Relaxed structures: CuInSn

In CuInSn, every Cu atom was replaced by Pd, Ag or Au. Each began in the structure of CuInSn, and the atoms and the lattice relaxed within its symmetry.

CuInSn (P3m1), unstable to distortion according to a learned potential, relaxed in PBE (VASP):
{"group": "P3m1", "cell": {"a": 3.503, "c": 6.231}, "sites": [["Cu", "1b", "1/3", "2/3", 0.3356], ["In", "1a", 0, 0, 0.0383], ["Sn", "1c", "2/3", "1/3", 0.6261]]}

CuInSn (P3m1), unstable to distortion according to a learned potential, relaxed in r2SCAN (VASP):
{"group": "P3m1", "cell": {"a": 3.465, "c": 6.116}, "sites": [["Cu", "1b", "1/3", "2/3", 0.3358], ["In", "1a", 0, 0, 0.0381], ["Sn", "1c", "2/3", "1/3", 0.626]]}

AgInSn (P3m1), relaxed in PBE (VASP):
{"group": "P3m1", "cell": {"a": 3.409, "c": 7.172}, "sites": [["Ag", "1b", "1/3", "2/3", 0.3316], ["In", "1a", 0, 0, 0.0217], ["Sn", "1c", "2/3", "1/3", 0.6467]]}

AuInSn (P3m1), relaxed in PBE (VASP):
{"group": "P3m1", "cell": {"a": 3.735, "c": 6.206}, "sites": [["Au", "1a", 0, 0, 0.6652], ["In", "1c", "2/3", "1/3", 0.9677], ["Sn", "1b", "1/3", "2/3", 0.3671]]}

AuInSn (P3m1), relaxed in r2SCAN (VASP):
{"group": "P3m1", "cell": {"a": 3.715, "c": 6.056}, "sites": [["Au", "1a", 0, 0, 0.6647], ["In", "1c", "2/3", "1/3", 0.968], ["Sn", "1b", "1/3", "2/3", 0.3673]]}

AgInSn (P3m1), held on the lattice of CuInSn, relaxed in PBE (VASP):
{"group": "P3m1", "cell": {"a": 3.502, "c": 6.234}, "sites": [["Ag", "1b", "1/3", "2/3", 0.3324], ["In", "1a", 0, 0, 0.018], ["Sn", "1c", "2/3", "1/3", 0.6496]]}
